Relaxed structures: TiVSi2

In TiVSi2, every V atom was replaced by Nb, Mo, Hf or Ta. Each began in the structure of TiVSi2, and the atoms and the lattice relaxed within its symmetry.

TiVSi2 (Pmmm), relaxed in LDA (VASP):
{"group": "Pmmm", "cell": {"a": 3.387, "b": 3.746, "c": 4.114}, "sites": [["Si", "1f", 0.5, 0.5, 0], ["Si", "1g", 0, 0.5, 0.5], ["Ti", "1d", 0.5, 0, 0.5], ["V", "1a", 0, 0, 0]]}

TiVSi2 (Pmmm), relaxed in PW91 (Quantum ESPRESSO):
{"group": "Pmmm", "cell": {"a": 3.445, "b": 3.769, "c": 4.263}, "sites": [["Si", "1f", 0.5, 0.5, 0], ["Si", "1g", 0, 0.5, 0.5], ["Ti", "1d", 0.5, 0, 0.5], ["V", "1a", 0, 0, 0]]}

TiVSi2 (Pmmm), relaxed in SCAN (VASP):
{"group": "Pmmm", "cell": {"a": 3.422, "b": 3.722, "c": 4.3}, "sites": [["Si", "1f", 0.5, 0.5, 0], ["Si", "1g", 0, 0.5, 0.5], ["Ti", "1d", 0.5, 0, 0.5], ["V", "1a", 0, 0, 0]]}

TiNbSi2 (Pmmm), unstable to distortion according to a learned potential, relaxed in LDA (VASP):
{"group": "Pmmm", "cell": {"a": 3.518, "b": 3.741, "c": 4.432}, "sites": [["Nb", "1a", 0, 0, 0], ["Si", "1f", 0.5, 0.5, 0], ["Si", "1g", 0, 0.5, 0.5], ["Ti", "1d", 0.5, 0, 0.5]]}

TiNbSi2 (Pmmm), unstable to distortion according to a learned potential, relaxed in PW91 (Quantum ESPRESSO):
{"group": "Pmmm", "cell": {"a": 3.579, "b": 3.775, "c": 4.548}, "sites": [["Nb", "1a", 0, 0, 0], ["Si", "1f", 0.5, 0.5, 0], ["Si", "1g", 0, 0.5, 0.5], ["Ti", "1d", 0.5, 0, 0.5]]}

TiNbSi2 (Pmmm), unstable to distortion according to a learned potential, relaxed in SCAN (VASP):
{"group": "Pmmm", "cell": {"a": 3.551, "b": 3.759, "c": 4.532}, "sites": [["Nb", "1a", 0, 0, 0], ["Si", "1f", 0.5, 0.5, 0], ["Si", "1g", 0, 0.5, 0.5], ["Ti", "1d", 0.5, 0, 0.5]]}

TiMoSi2 (Pmmm), unstable to distortion according to a learned potential, relaxed in PW91 (Quantum ESPRESSO):
{"group": "Pmmm", "cell": {"a": 3.286, "b": 3.945, "c": 4.474}, "sites": [["Mo", "1a", 0, 0, 0], ["Si", "1f", 0.5, 0.5, 0], ["Si", "1g", 0, 0.5, 0.5], ["Ti", "1d", 0.5, 0, 0.5]]}

TiMoSi2 (Pmmm), unstable to distortion according to a learned potential, relaxed in SCAN (VASP):
{"group": "Pmmm", "cell": {"a": 3.231, "b": 3.949, "c": 4.456}, "sites": [["Mo", "1a", 0, 0, 0], ["Si", "1f", 0.5, 0.5, 0], ["Si", "1g", 0, 0.5, 0.5], ["Ti", "1d", 0.5, 0, 0.5]]}

TiMoSi2 (Pmmm), unstable to distortion according to a learned potential, relaxed in PBE (CP2K):
{"group": "Pmmm", "cell": {"a": 3.303, "b": 3.936, "c": 4.442}, "sites": [["Mo", "1a", 0, 0, 0], ["Si", "1f", 0.5, 0.5, 0], ["Si", "1g", 0, 0.5, 0.5], ["Ti", "1d", 0.5, 0, 0.5]]}

TiHfSi2 (Pmmm), unstable to distortion according to a learned potential, relaxed in LDA (VASP):
{"group": "Pmmm", "cell": {"a": 3.707, "b": 3.819, "c": 4.309}, "sites": [["Hf", "1a", 0, 0, 0], ["Si", "1f", 0.5, 0.5, 0], ["Si", "1g", 0, 0.5, 0.5], ["Ti", "1d", 0.5, 0, 0.5]]}

TiHfSi2 (Pmmm), unstable to distortion according to a learned potential, relaxed in PW91 (Quantum ESPRESSO):
{"group": "Pmmm", "cell": {"a": 3.771, "b": 3.849, "c": 4.47}, "sites": [["Hf", "1a", 0, 0, 0], ["Si", "1f", 0.5, 0.5, 0], ["Si", "1g", 0, 0.5, 0.5], ["Ti", "1d", 0.5, 0, 0.5]]}

TiHfSi2 (Pmmm), unstable to distortion according to a learned potential, relaxed in SCAN (VASP):
{"group": "Pmmm", "cell": {"a": 3.731, "b": 3.823, "c": 4.451}, "sites": [["Hf", "1a", 0, 0, 0], ["Si", "1f", 0.5, 0.5, 0], ["Si", "1g", 0, 0.5, 0.5], ["Ti", "1d", 0.5, 0, 0.5]]}

TiHfSi2 (Pmmm), unstable to distortion according to a learned potential, relaxed in PBE (CP2K):
{"group": "Pmmm", "cell": {"a": 3.773, "b": 3.831, "c": 4.454}, "sites": [["Hf", "1a", 0, 0, 0], ["Si", "1f", 0.5, 0.5, 0], ["Si", "1g", 0, 0.5, 0.5], ["Ti", "1d", 0.5, 0, 0.5]]}

TiTaSi2 (Pmmm), unstable to distortion according to a learned potential, relaxed in LDA (VASP):
{"group": "Pmmm", "cell": {"a": 3.516, "b": 3.737, "c": 4.438}, "sites": [["Si", "1f", 0.5, 0.5, 0], ["Si", "1g", 0, 0.5, 0.5], ["Ta", "1a", 0, 0, 0], ["Ti", "1d", 0.5, 0, 0.5]]}

TiTaSi2 (Pmmm), unstable to distortion according to a learned potential, relaxed in PW91 (Quantum ESPRESSO):
{"group": "Pmmm", "cell": {"a": 3.577, "b": 3.768, "c": 4.549}, "sites": [["Si", "1f", 0.5, 0.5, 0], ["Si", "1g", 0, 0.5, 0.5], ["Ta", "1a", 0, 0, 0], ["Ti", "1d", 0.5, 0, 0.5]]}

TiTaSi2 (Pmmm), unstable to distortion according to a learned potential, relaxed in SCAN (VASP):
{"group": "Pmmm", "cell": {"a": 3.541, "b": 3.751, "c": 4.508}, "sites": [["Si", "1f", 0.5, 0.5, 0], ["Si", "1g", 0, 0.5, 0.5], ["Ta", "1a", 0, 0, 0], ["Ti", "1d", 0.5, 0, 0.5]]}

TiTaSi2 (Pmmm), held on the lattice of TiVSi2, relaxed in LDA (VASP):
{"group": "Pmmm", "cell": {"a": 3.387, "b": 3.746, "c": 4.114}, "sites": [["Si", "1f", 0.5, 0.5, 0], ["Si", "1g", 0, 0.5, 0.5], ["Ta", "1a", 0, 0, 0], ["Ti", "1d", 0.5, 0, 0.5]]}

TiTaSi2 (Pmmm), held on the lattice of TiVSi2, relaxed in PW91 (Quantum ESPRESSO):
{"group": "Pmmm", "cell": {"a": 3.445, "b": 3.769, "c": 4.263}, "sites": [["Si", "1f", 0.5, 0.5, 0], ["Si", "1g", 0, 0.5, 0.5], ["Ta", "1a", 0, 0, 0], ["Ti", "1d", 0.5, 0, 0.5]]}

TiTaSi2 (Pmmm), held on the lattice of TiVSi2, relaxed in SCAN (VASP):
{"group": "Pmmm", "cell": {"a": 3.422, "b": 3.722, "c": 4.301}, "sites": [["Si", "1f", 0.5, 0.5, 0], ["Si", "1g", 0, 0.5, 0.5], ["Ta", "1a", 0, 0, 0], ["Ti", "1d", 0.5, 0, 0.5]]}

TiTaSi2 (Pmmm), held on the lattice of TiVSi2, relaxed in PBE (CP2K):
{"group": "Pmmm", "cell": {"a": 3.458, "b": 3.762, "c": 4.232}, "sites": [["Si", "1f", 0.5, 0.5, 0], ["Si", "1g", 0, 0.5, 0.5], ["Ta", "1a", 0, 0, 0], ["Ti", "1d", 0.5, 0, 0.5]]}
